Crystal record: Sr3In2Sn2 (Immm)

The starting structure is a calculated one from the Alexandria database (agm002189358).

Method
The geometry is from r2SCAN (our DFT code, 500 eV cutoff) under symmetry constraints. Values from PBEsol (our DFT code) and the machine-learned potential PET-MAD-S 1.6 follow a separate relaxation.

Computing times, on virtual CPUs of a shared AMD EPYC server
Method | k-points | One run
r2SCAN (our DFT code) | 8×8×8 | 76 s on 2 CPUs
r2SCAN (VASP) | 8×8×8 | not given
PBEsol (our DFT code) | 8×8×8 | 73 s on 1 CPU
HSE06 (our DFT code) | 8×8×8 | 2.2 min on 16 CPUs
PET-MAD-S 1.6 | n/a | under 1 s on 1 CPU
One run is the wall time to compute the 7-atom cell from scratch, at fixed geometry with those k-points, plus any analysis of its bands, orbitals and charges, which differs between methods.

The density of states is a broadened average over interpolated bands, and can be 20% or more from the value at the Fermi level itself.

Structure
Orthorhombic, Immm (No. 71), with a = 4.622 Å, b = 5.009 Å, c = 20.665 Å
Sr 2a (0, 0, 0), 4j (1/2, 0, 0.1838)
In 4i (0, 0, 0.4335)
Sn 4j (0, 1/2, 0.1477)

Stability
At 0 K, PBEsol finds no imaginary vibration at the zone centre.

Properties
Property | r2SCAN | PBEsol | PET-MAD-S 1.6
Formation energy (eV/atom) | −0.694 | −0.594 | −0.695
Volume per atom (Å³) | 34.18 | 32.95 | 33.96
Bulk modulus (GPa) | n/a | 36 | 35
Density of states at E_F (states/eV per atom) | 0.28 | 0.31 | n/a
Shear modulus (GPa) | n/a | 23 | 22
Debye temperature from elasticity (K) | n/a | 215 | 213
Highest phonon at Γ (cm⁻¹) | n/a | 191 | 195

It has no band gap in r2SCAN, and the states at the Fermi level are mainly In p, Sn p and Sr d. It has none in HSE06 either.